Relaxed structures: PtSSe

The amount of Bi in PtSSe was varied, by putting it in place of one Se atom (site 2 of 5) in cells of 45 and 15 atoms. In each cell the atoms and the lattice relaxed.

PtSSe (P3m1), relaxed in PBE+D3(BJ) (VASP):
{"group": "P3m1", "cell": {"a": 3.675, "c": 23.624}, "sites": [["Pt", "1c", "2/3", "1/3", 0.1986], ["Pt", "1c", "2/3", "1/3", 0.3983], ["Pt", "1c", "2/3", "1/3", 0.61], ["Pt", "1c", "2/3", "1/3", 0.7996], ["Pt", "1c", "2/3", "1/3", 0.9991], ["S", "1a", 0, 0, 0.0491], ["S", "1a", 0, 0, 0.2485], ["S", "1a", 0, 0, 0.6599], ["S", "1a", 0, 0, 0.8485], ["S", "1b", "1/3", "2/3", 0.7504], ["Se", "1a", 0, 0, 0.4547], ["Se", "1b", "1/3", "2/3", 0.1431], ["Se", "1b", "1/3", "2/3", 0.342], ["Se", "1b", "1/3", "2/3", 0.5545], ["Se", "1b", "1/3", "2/3", 0.9436]]}

Bi substituting for Se (site 2 of 5) in PtSSe (P3m1), 6.67% Bi, relaxed in PBE+D3(BJ) (VASP):
{"group": "P31m", "cell": {"a": 6.382, "c": 23.756}, "sites": [["Bi", "1a", 0, 0, 0.3352], ["Pt", "3c", 0, 0.3322, 0.1959], ["Pt", "3c", 0, 0.3333, 0.9973], ["Pt", "3c", 0, 0.3335, 0.7989], ["Pt", "3c", 0, 0.3341, 0.6108], ["Pt", "3c", 0, 0.34, 0.4043], ["S", "1a", 0, 0, 0.7499], ["S", "2b", "1/3", "2/3", 0.7501], ["S", "3c", 0, 0.667, 0.0468], ["S", "3c", 0, 0.667, 0.2456], ["S", "3c", 0, 0.6671, 0.8473], ["S", "3c", 0, 0.669, 0.66], ["Se", "1a", 0, 0, 0.1398], ["Se", "1a", 0, 0, 0.5551], ["Se", "1a", 0, 0, 0.9422], ["Se", "2b", "1/3", "2/3", 0.1412], ["Se", "2b", "1/3", "2/3", 0.3478], ["Se", "2b", "1/3", "2/3", 0.556], ["Se", "2b", "1/3", "2/3", 0.9424], ["Se", "3c", 0, 0.6818, 0.4608]]}

Bi substituting for Se (site 2 of 5) in PtSSe (P3m1), 20% Bi, relaxed in PBE+D3(BJ) (VASP):
15
Lattice="3.6878 0 0 -1.8439 3.1938 0 0 0 24.0462" pbc="T T T"
S 1.844 1.065 1.055
Se 0 0 3.265
Pt 0 2.129 4.575
S 1.844 1.065 5.765
Bi 0 0 8.126
Pt 0 2.129 9.88
Se 1.844 1.065 11.212
Se 0 0 13.476
Pt 0 2.129 14.792
S 1.844 1.065 15.955
S 0 0 18.086
Pt 0 2.129 19.243
S 1.844 1.065 20.39
Se 0 0 22.622
Pt 0 2.129 23.928
